Crystal record: Mg3CdHf4Au6 (Pm)

This crystal was derived from Mg2Hf2Pt3 (R3m) by replacing 25% of the Mg by Cd in an ordered pattern, then replacing Pt by Au.

We optimised the atoms and lattice with plane-wave r2SCAN in our DFT code, keeping the symmetry. For comparison we relaxed it with PBEsol (VASP), the machine-learned potential PET-OMat-S and rVV10 (our DFT code).

Computing times, on virtual CPUs of a shared AMD EPYC server
Method | k-points | One run
r2SCAN (our DFT code) | 7×5×5 | 3.8 min on 2 CPUs
r2SCAN (VASP) | 7×5×5 | not given
PBEsol (VASP) | 7×5×5 | not given
rVV10 (our DFT code) | 7×5×5 | 75 s on 2 CPUs
MS1 (VASP) | 7×5×5 | not given
r2SCAN (our DFT code, second run) | 7×5×5 | 3.1 min on 4 CPUs
PET-OMat-S | n/a | under 1 s on 1 CPU
One run is the wall time to compute the 14-atom cell from scratch, at fixed geometry with those k-points, plus any analysis of its bands, orbitals and charges, which differs between methods.

The density of states is a broadened average over interpolated bands, and can be 20% or more from the value at the Fermi level itself. A review of the runs doubts the density of states, as the average over energy may be far from the value at the Fermi level itself, and can even change the other way.

data_Mg3CdHf4Au6
_symmetry_space_group_name_H-M 'Pm'
_symmetry_Int_Tables_number 6
_cell_length_a 7.999
_cell_length_b 4.611
_cell_length_c 8.093
_cell_angle_alpha 90
_cell_angle_beta 109.25
_cell_angle_gamma 90
loop_
_atom_site_label
_atom_site_fract_x
_atom_site_fract_y
_atom_site_fract_z
Cd1 0.0011 0 0.0036
Mg1 0.502 0.5 0.006
Mg2 0.5034 0 0.5144
Mg3 0.0056 0.5 0.5132
Hf1 0.2541 0.5 0.2672
Hf2 0.7594 0 0.2739
Hf3 0.25 0 0.7568
Hf4 0.7563 0.5 0.7597
Au1 0.6172 0 0.8672
Au2 0.1281 0.5 0.8669
Au3 0.87 0.5 0.1392
Au4 0.3882 0 0.1379
Au5 0.1355 0 0.4015
Au6 0.6318 0.5 0.4009

At 0 K, PET-OMat-S finds no imaginary vibration in a supercell of 28 atoms.

Property | Method and value
Formation energy (eV/atom) | r2SCAN gives −0.403, PBEsol gives −0.392, PET-OMat-S gives −0.389, rVV10 gives −0.337
Volume per atom (Å³) | r2SCAN gives 20.13, PBEsol gives 19.68, PET-OMat-S gives 20.44, rVV10 gives 20.97
Bulk modulus (GPa) | PET-OMat-S gives 100
Density of states within 0.4 eV of E_F (states/eV per atom) | r2SCAN gives 0.58, PBEsol gives 0.60, rVV10 gives 0.65

It has no band gap in r2SCAN.